Relaxed structures: Al8P3As5

One point defect at a time was put into Al8P3As5: Al vacancy (site 3 of 8); Al vacancy (site 8 of 8). The perfect cell has 48 atoms. Its lattice was held, and the atoms relaxed.

A neutral Al vacancy (site 3 of 8) in Al8P3As5 (R3m), 48-atom cell, spin-polarized, relaxed in PBEsol (VASP):
47
Lattice="-5.9412 3.4301 0 5.9412 3.4301 0 -1.9804 -1.1434 -25.8723" pbc="T T T"
As -3.963 2.286 -25.799
As -0.002 2.285 -25.81
As 3.959 2.286 -25.81
Al -1.978 1.14 -24.939
Al 1.978 1.147 -24.939
Al -0.007 4.57 -24.939
As -1.981 1.141 -22.479
As 1.978 1.144 -22.479
As -0.005 4.57 -22.478
Al -5.929 3.42 -21.572
Al -2 3.419 -21.57
Al 1.978 3.445 -21.572
P -5.931 3.425 -19.23
P -1.988 3.426 -19.227
P 1.981 3.442 -19.23
Al 0.001 2.286 -18.554
Al 3.961 2.288 -18.554
P -3.958 2.289 -16.31
P 0.002 2.288 -16.182
P 3.963 2.288 -16.182
Al -2 1.158 -15.529
Al -3.959 4.549 -15.529
Al 0.024 4.587 -15.532
As -1.99 1.151 -13.039
As -3.959 4.561 -13.039
As 0.014 4.581 -13.041
Al -0.002 0.003 -12.188
Al -1.975 3.433 -12.188
Al 1.982 3.426 -12.188
P -0.002 0.003 -9.801
P -1.975 3.433 -9.8
P 1.982 3.427 -9.801
Al -3.96 2.287 -9.062
Al 0.001 2.287 -9.051
Al 3.962 2.288 -9.051
As -3.961 2.287 -6.588
As 0.001 2.287 -6.581
As 3.961 2.287 -6.581
Al -1.981 1.145 -5.725
Al -3.96 4.572 -5.725
Al 0 4.574 -5.725
As -1.982 1.144 -3.259
As -3.961 4.572 -3.259
As -0.001 4.573 -3.258
Al -0.001 0 -2.4
Al -1.982 3.429 -2.394
Al 1.979 3.429 -2.4

A neutral Al vacancy (site 8 of 8) in Al8P3As5 (R3m), 48-atom cell, spin-polarized, relaxed in PBEsol (VASP):
47
Lattice="-5.9412 3.4301 0 5.9412 3.4301 0 -1.9804 -1.1434 -25.8723" pbc="T T T"
As -3.96 2.287 -25.837
As 0 2.287 -25.837
Al -1.98 1.077 -25.072
Al 2.037 1.176 -25.072
Al -0.057 4.607 -25.072
As -1.98 1.133 -22.589
As 1.99 1.149 -22.589
As -0.009 4.579 -22.589
Al 0.002 0.001 -21.731
Al -1.98 3.428 -21.731
Al 1.979 3.431 -21.731
P 0.003 0.002 -19.343
P -1.98 3.427 -19.344
P 1.977 3.432 -19.344
Al -3.96 2.287 -18.587
Al 0 2.287 -18.587
Al 3.96 2.287 -18.594
P -3.96 2.286 -16.2
P 0 2.287 -16.2
P 3.96 2.286 -16.206
Al -1.98 1.142 -15.447
Al 1.98 1.143 -15.447
Al -0.001 4.575 -15.447
As -1.979 1.142 -12.977
As 1.979 1.142 -12.977
As -0.001 4.575 -12.977
Al 0 0 -12.105
Al -1.981 3.43 -12.115
Al 1.98 3.43 -12.115
P 0 0 -9.72
P -1.981 3.43 -9.736
P 1.98 3.43 -9.736
Al -3.955 2.283 -8.973
Al 0 2.293 -8.973
Al 3.954 2.283 -8.973
As -3.953 2.282 -6.504
As 0 2.296 -6.504
As 3.952 2.282 -6.504
Al -1.961 1.132 -5.617
Al 1.96 1.132 -5.617
Al 0 4.596 -5.617
As -1.783 1.03 -3.151
As 1.785 1.03 -3.151
As 0 4.801 -3.151
Al -1.98 3.43 -2.417
Al 1.981 3.431 -2.417
As 0 0 -0.237
